Relaxed structures: Ru3Pt

One point defect at a time was put into Ru3Pt: Ru vacancy (next to 3 Pt and 9 Ru); Pt vacancy; Ru-on-Pt antisite. The perfect cell has 36 atoms. Its lattice was held, and the atoms relaxed.

A neutral Ru vacancy (next to 3 Pt and 9 Ru) in Ru3Pt (Imm2), 36-atom cell, relaxed in r2SCAN:
35
Lattice="8.177 0 0 0 8.657 0 4.0885 -4.3285 7.0814" pbc="T T T"
Ru 1.357 0 0.789
Ru 4.089 0.013 0.791
Ru 6.82 0 0.789
Pt 1.356 4.331 0.809
Pt 4.089 4.319 0.819
Pt 6.821 4.331 0.809
Ru 2.731 2.139 1.552
Ru 5.446 2.139 1.552
Ru 8.177 2.127 1.564
Ru 2.716 6.545 1.554
Ru 5.461 6.545 1.554
Ru 8.177 6.527 1.571
Ru 8.177 4.336 3.144
Pt 2.755 0.045 3.18
Pt 5.422 0.045 3.18
Pt 8.177 -0.008 3.154
Ru 2.753 4.315 3.163
Ru 5.424 4.315 3.163
Ru 4.089 -2.182 3.921
Ru 6.8 -2.209 3.924
Ru 9.554 -2.209 3.924
Ru 6.846 2.183 3.934
Ru 9.508 2.183 3.934
Ru 4.089 -0.001 5.493
Ru 6.807 0.005 5.506
Ru 9.547 0.005 5.506
Pt 4.089 4.29 5.48
Pt 6.798 4.316 5.512
Pt 9.556 4.316 5.512
Ru 5.467 -2.133 6.305
Ru 8.177 -2.133 6.277
Ru 10.887 -2.133 6.305
Ru 5.452 2.126 6.286
Ru 8.177 2.121 6.295
Ru 10.902 2.126 6.286

A neutral Ru vacancy (next to 3 Pt and 9 Ru) in Ru3Pt (Imm2), 36-atom cell, relaxed in PBEsol:
35
Lattice="8.1377 0 0 0 8.6243 0 4.0688 -4.3122 7.0445" pbc="T T T"
Ru 1.352 0 0.785
Ru 4.069 0.012 0.788
Ru 6.786 0 0.785
Pt 1.351 4.315 0.802
Pt 4.069 4.302 0.813
Pt 6.787 4.315 0.802
Ru 2.718 2.133 1.549
Ru 5.42 2.133 1.549
Ru 2.704 6.515 1.547
Ru 5.434 6.515 1.547
Ru 8.138 2.123 1.556
Ru 8.138 6.499 1.563
Pt 8.138 -0.006 3.137
Ru 2.738 4.299 3.145
Ru 5.4 4.299 3.145
Ru 8.138 4.318 3.128
Pt 2.74 0.042 3.161
Pt 5.397 0.042 3.161
Ru 4.069 -2.172 3.902
Ru 6.77 -2.197 3.904
Ru 9.506 -2.197 3.904
Ru 6.809 2.173 3.914
Ru 9.466 2.173 3.914
Ru 4.069 0.001 5.464
Ru 6.774 0.004 5.477
Ru 9.501 0.004 5.477
Pt 4.069 4.278 5.452
Pt 6.767 4.3 5.482
Pt 9.509 4.3 5.482
Ru 8.138 -2.129 6.246
Ru 5.438 -2.128 6.272
Ru 10.837 -2.128 6.272
Ru 5.425 2.122 6.252
Ru 8.138 2.116 6.262
Ru 10.85 2.122 6.252

A neutral Pt vacancy in Ru3Pt (Imm2), 36-atom cell, relaxed in r2SCAN:
{"group": "Imm2", "cell": {"a": 8.177, "b": 8.657, "c": 14.163}, "sites": [["Pt", "2a", 0, 0, 0.2246], ["Pt", "2a", 0, 0, 0.5552], ["Pt", "4c", 0.1659, 0.5, 0.057], ["Pt", "4c", 0.1661, 0.5, 0.7235], ["Pt", "4c", 0.1786, 0.5, 0.3891], ["Ru", "2b", 0, 0.5, 0.2238], ["Ru", "2b", 0, 0.5, 0.5542], ["Ru", "2b", 0, 0.5, 0.8888], ["Ru", "4c", 0.1627, 0, 0.7249], ["Ru", "4c", 0.1634, 0, 0.0539], ["Ru", "4c", 0.1684, 0, 0.3894], ["Ru", "4d", 0, 0.2413, 0.7812], ["Ru", "4d", 0, 0.2443, 0.1098], ["Ru", "4d", 0, 0.2506, 0.443], ["Ru", "8e", 0.1627, 0.2511, 0.9424], ["Ru", "8e", 0.1654, 0.2546, 0.6098], ["Ru", "8e", 0.169, 0.2549, 0.2779]]}

A neutral Pt vacancy in Ru3Pt (Imm2), 36-atom cell, relaxed in PBEsol:
{"group": "Imm2", "cell": {"a": 8.138, "b": 8.624, "c": 14.089}, "sites": [["Pt", "2a", 0, 0, 0.2243], ["Pt", "2a", 0, 0, 0.5553], ["Pt", "4c", 0.1661, 0.5, 0.0569], ["Pt", "4c", 0.1662, 0.5, 0.7233], ["Pt", "4c", 0.1776, 0.5, 0.389], ["Ru", "2b", 0, 0.5, 0.2237], ["Ru", "2b", 0, 0.5, 0.5543], ["Ru", "2b", 0, 0.5, 0.8889], ["Ru", "4c", 0.1631, 0, 0.7248], ["Ru", "4c", 0.1636, 0, 0.0539], ["Ru", "4c", 0.1682, 0, 0.3894], ["Ru", "4d", 0, 0.242, 0.781], ["Ru", "4d", 0, 0.2449, 0.1099], ["Ru", "4d", 0, 0.2505, 0.4432], ["Ru", "8e", 0.1629, 0.2507, 0.9425], ["Ru", "8e", 0.1656, 0.254, 0.61], ["Ru", "8e", 0.1688, 0.2546, 0.2779]]}

A neutral Ru-on-Pt antisite in Ru3Pt (Imm2), 36-atom cell, relaxed in r2SCAN:
{"group": "Imm2", "cell": {"a": 8.177, "b": 8.657, "c": 14.163}, "sites": [["Pt", "2a", 0, 0, 0.2231], ["Pt", "2a", 0, 0, 0.5563], ["Pt", "4c", 0.1658, 0.5, 0.7239], ["Pt", "4c", 0.1666, 0.5, 0.0558], ["Pt", "4c", 0.1706, 0.5, 0.3897], ["Ru", "2a", 0, 0, 0.8903], ["Ru", "2b", 0, 0.5, 0.2225], ["Ru", "2b", 0, 0.5, 0.5556], ["Ru", "2b", 0, 0.5, 0.8892], ["Ru", "4c", 0.1653, 0, 0.0546], ["Ru", "4c", 0.1662, 0, 0.7227], ["Ru", "4c", 0.1673, 0, 0.389], ["Ru", "4d", 0, 0.2421, 0.7783], ["Ru", "4d", 0, 0.2463, 0.1108], ["Ru", "4d", 0, 0.2471, 0.444], ["Ru", "8e", 0.1649, 0.2501, 0.9438], ["Ru", "8e", 0.1664, 0.2541, 0.6105], ["Ru", "8e", 0.1668, 0.2541, 0.2772]]}

A neutral Ru-on-Pt antisite in Ru3Pt (Imm2), 36-atom cell, relaxed in PBEsol:
{"group": "Imm2", "cell": {"a": 8.138, "b": 8.624, "c": 14.089}, "sites": [["Pt", "2a", 0, 0, 0.223], ["Pt", "2a", 0, 0, 0.5562], ["Pt", "4c", 0.1658, 0.5, 0.7237], ["Pt", "4c", 0.1665, 0.5, 0.0557], ["Pt", "4c", 0.1706, 0.5, 0.3896], ["Ru", "2a", 0, 0, 0.8901], ["Ru", "2b", 0, 0.5, 0.2225], ["Ru", "2b", 0, 0.5, 0.5556], ["Ru", "2b", 0, 0.5, 0.8891], ["Ru", "4c", 0.1653, 0, 0.0546], ["Ru", "4c", 0.1662, 0, 0.7227], ["Ru", "4c", 0.1673, 0, 0.389], ["Ru", "4d", 0, 0.2428, 0.7782], ["Ru", "4d", 0, 0.2466, 0.1108], ["Ru", "4d", 0, 0.2475, 0.444], ["Ru", "8e", 0.165, 0.2501, 0.9438], ["Ru", "8e", 0.1665, 0.2537, 0.6105], ["Ru", "8e", 0.1668, 0.2537, 0.2773]]}
